Relaxed structures: InAl4P5

A uniaxial stress strained InAl4P5 along [0001]. Positive strain is tensile. Indices refer to the conventional cell of the ordered crystal (R3m). On the cubic axes of the simpler crystal in which Al and In aren't told apart, [0001] is of the type <111>. The atoms and the rest of the lattice relaxed, so that the only stress is the imposed one.

InAl4P5 (R3m), relaxed in PBE (VASP):
{"group": "R3m", "cell": {"a": 3.954, "c": 48.507}, "sites": [["Al", "3a", 0, 0, 0.1992], ["Al", "3a", 0, 0, 0.4026], ["Al", "3a", 0, 0, 0.5976], ["Al", "3a", 0, 0, 0.8008], ["In", "3a", 0, 0, 0.9995], ["P", "3a", 0, 0, 0.15], ["P", "3a", 0, 0, 0.3538], ["P", "3a", 0, 0, 0.5484], ["P", "3a", 0, 0, 0.7516], ["P", "3a", 0, 0, 0.9465]]}

InAl4P5 (R3m), relaxed in SCAN (VASP):
{"group": "R3m", "cell": {"a": 3.922, "c": 48.121}, "sites": [["Al", "3a", 0, 0, 0.1991], ["Al", "3a", 0, 0, 0.4026], ["Al", "3a", 0, 0, 0.5976], ["Al", "3a", 0, 0, 0.8008], ["In", "3a", 0, 0, 0.9997], ["P", "3a", 0, 0, 0.15], ["P", "3a", 0, 0, 0.3537], ["P", "3a", 0, 0, 0.5483], ["P", "3a", 0, 0, 0.7517], ["P", "3a", 0, 0, 0.9466]]}

InAl4P5 (R3m), relaxed in PBEsol (SIESTA):
{"group": "R3m", "cell": {"a": 3.942, "c": 48.335}, "sites": [["Al", "3a", 0, 0, 0.1992], ["Al", "3a", 0, 0, 0.4023], ["Al", "3a", 0, 0, 0.5975], ["Al", "3a", 0, 0, 0.8008], ["In", "3a", 0, 0, 0.0005], ["P", "3a", 0, 0, 0.0533], ["P", "3a", 0, 0, 0.2485], ["P", "3a", 0, 0, 0.4516], ["P", "3a", 0, 0, 0.6464], ["P", "3a", 0, 0, 0.85]]}

InAl4P5 (R3m), -1% uniaxial strain along [0001], relaxed in PBE (VASP):
{"group": "R3m", "cell": {"a": 3.962, "c": 48.022}, "sites": [["Al", "3a", 0, 0, 0.1991], ["Al", "3a", 0, 0, 0.4023], ["Al", "3a", 0, 0, 0.5973], ["Al", "3a", 0, 0, 0.8007], ["In", "3a", 0, 0, 0.0003], ["P", "3a", 0, 0, 0.0536], ["P", "3a", 0, 0, 0.2485], ["P", "3a", 0, 0, 0.4518], ["P", "3a", 0, 0, 0.6463], ["P", "3a", 0, 0, 0.8501]]}

InAl4P5 (R3m), -1% uniaxial strain along [0001], relaxed in SCAN (VASP):
{"group": "R3m", "cell": {"a": 3.931, "c": 47.643}, "sites": [["Al", "3a", 0, 0, 0.1992], ["Al", "3a", 0, 0, 0.4027], ["Al", "3a", 0, 0, 0.5977], ["Al", "3a", 0, 0, 0.801], ["In", "3a", 0, 0, 0.9998], ["P", "3a", 0, 0, 0.1499], ["P", "3a", 0, 0, 0.3536], ["P", "3a", 0, 0, 0.5481], ["P", "3a", 0, 0, 0.7516], ["P", "3a", 0, 0, 0.9465]]}

InAl4P5 (R3m), -1% uniaxial strain along [0001], relaxed in PBEsol (SIESTA):
{"group": "R3m", "cell": {"a": 3.951, "c": 47.852}, "sites": [["Al", "3a", 0, 0, 0.1994], ["Al", "3a", 0, 0, 0.4027], ["Al", "3a", 0, 0, 0.5978], ["Al", "3a", 0, 0, 0.8009], ["In", "3a", 0, 0, 0.9996], ["P", "3a", 0, 0, 0.1499], ["P", "3a", 0, 0, 0.3535], ["P", "3a", 0, 0, 0.5483], ["P", "3a", 0, 0, 0.7514], ["P", "3a", 0, 0, 0.9465]]}

InAl4P5 (R3m), -2% uniaxial strain along [0001], relaxed in PBE (VASP):
{"group": "R3m", "cell": {"a": 3.971, "c": 47.537}, "sites": [["Al", "3a", 0, 0, 0.1989], ["Al", "3a", 0, 0, 0.4022], ["Al", "3a", 0, 0, 0.5972], ["Al", "3a", 0, 0, 0.8006], ["In", "3a", 0, 0, 0.0002], ["P", "3a", 0, 0, 0.0537], ["P", "3a", 0, 0, 0.2486], ["P", "3a", 0, 0, 0.4519], ["P", "3a", 0, 0, 0.6464], ["P", "3a", 0, 0, 0.8503]]}

InAl4P5 (R3m), -2% uniaxial strain along [0001], relaxed in SCAN (VASP):
{"group": "R3m", "cell": {"a": 3.939, "c": 47.162}, "sites": [["Al", "3a", 0, 0, 0.1989], ["Al", "3a", 0, 0, 0.4022], ["Al", "3a", 0, 0, 0.5972], ["Al", "3a", 0, 0, 0.8007], ["In", "3a", 0, 0, 0], ["P", "3a", 0, 0, 0.0536], ["P", "3a", 0, 0, 0.2486], ["P", "3a", 0, 0, 0.452], ["P", "3a", 0, 0, 0.6465], ["P", "3a", 0, 0, 0.8503]]}

InAl4P5 (R3m), -2% uniaxial strain along [0001], relaxed in PBEsol (SIESTA):
{"group": "R3m", "cell": {"a": 3.96, "c": 47.368}, "sites": [["Al", "3a", 0, 0, 0.1989], ["Al", "3a", 0, 0, 0.402], ["Al", "3a", 0, 0, 0.5972], ["Al", "3a", 0, 0, 0.8005], ["In", "3a", 0, 0, 0.0002], ["P", "3a", 0, 0, 0.0536], ["P", "3a", 0, 0, 0.2487], ["P", "3a", 0, 0, 0.4519], ["P", "3a", 0, 0, 0.6466], ["P", "3a", 0, 0, 0.8503]]}

InAl4P5 (R3m), -3% uniaxial strain along [0001], relaxed in PBE (VASP):
{"group": "R3m", "cell": {"a": 3.98, "c": 47.052}, "sites": [["Al", "3a", 0, 0, 0.1996], ["Al", "3a", 0, 0, 0.403], ["Al", "3a", 0, 0, 0.598], ["Al", "3a", 0, 0, 0.8012], ["In", "3a", 0, 0, 0.9999], ["P", "3a", 0, 0, 0.1496], ["P", "3a", 0, 0, 0.3534], ["P", "3a", 0, 0, 0.548], ["P", "3a", 0, 0, 0.7512], ["P", "3a", 0, 0, 0.9461]]}

InAl4P5 (R3m), -3% uniaxial strain along [0001], relaxed in SCAN (VASP):
{"group": "R3m", "cell": {"a": 3.948, "c": 46.681}, "sites": [["Al", "3a", 0, 0, 0.1988], ["Al", "3a", 0, 0, 0.402], ["Al", "3a", 0, 0, 0.597], ["Al", "3a", 0, 0, 0.8006], ["In", "3a", 0, 0, 0.9999], ["P", "3a", 0, 0, 0.0538], ["P", "3a", 0, 0, 0.2487], ["P", "3a", 0, 0, 0.4521], ["P", "3a", 0, 0, 0.6467], ["P", "3a", 0, 0, 0.8505]]}

InAl4P5 (R3m), -3% uniaxial strain along [0001], relaxed in PBEsol (SIESTA):
{"group": "R3m", "cell": {"a": 3.969, "c": 46.885}, "sites": [["Al", "3a", 0, 0, 0.1997], ["Al", "3a", 0, 0, 0.403], ["Al", "3a", 0, 0, 0.5981], ["Al", "3a", 0, 0, 0.8012], ["In", "3a", 0, 0, 0.9999], ["P", "3a", 0, 0, 0.1495], ["P", "3a", 0, 0, 0.3533], ["P", "3a", 0, 0, 0.548], ["P", "3a", 0, 0, 0.7511], ["P", "3a", 0, 0, 0.9462]]}

InAl4P5 (R3m), -3% uniaxial strain along [0001], other dimensions held, relaxed in PBE (VASP):
{"group": "R3m", "cell": {"a": 3.954, "c": 47.052}, "sites": [["Al", "3a", 0, 0, 0.1995], ["Al", "3a", 0, 0, 0.403], ["Al", "3a", 0, 0, 0.5979], ["Al", "3a", 0, 0, 0.8012], ["In", "3a", 0, 0, 0.9998], ["P", "3a", 0, 0, 0.1497], ["P", "3a", 0, 0, 0.3535], ["P", "3a", 0, 0, 0.548], ["P", "3a", 0, 0, 0.7513], ["P", "3a", 0, 0, 0.9461]]}

InAl4P5 (R3m), -3% uniaxial strain along [0001], other dimensions held, relaxed in SCAN (VASP):
{"group": "R3m", "cell": {"a": 3.923, "c": 46.681}, "sites": [["Al", "3a", 0, 0, 0.1988], ["Al", "3a", 0, 0, 0.4021], ["Al", "3a", 0, 0, 0.597], ["Al", "3a", 0, 0, 0.8006], ["In", "3a", 0, 0, 0.0001], ["P", "3a", 0, 0, 0.0538], ["P", "3a", 0, 0, 0.2486], ["P", "3a", 0, 0, 0.4521], ["P", "3a", 0, 0, 0.6466], ["P", "3a", 0, 0, 0.8504]]}

InAl4P5 (R3m), -3% uniaxial strain along [0001], other dimensions held, relaxed in PBEsol (SIESTA):
{"group": "R3m", "cell": {"a": 3.942, "c": 46.885}, "sites": [["Al", "3a", 0, 0, 0.1988], ["Al", "3a", 0, 0, 0.402], ["Al", "3a", 0, 0, 0.597], ["Al", "3a", 0, 0, 0.8004], ["In", "3a", 0, 0, 0.0002], ["P", "3a", 0, 0, 0.0538], ["P", "3a", 0, 0, 0.2488], ["P", "3a", 0, 0, 0.452], ["P", "3a", 0, 0, 0.6466], ["P", "3a", 0, 0, 0.8504]]}
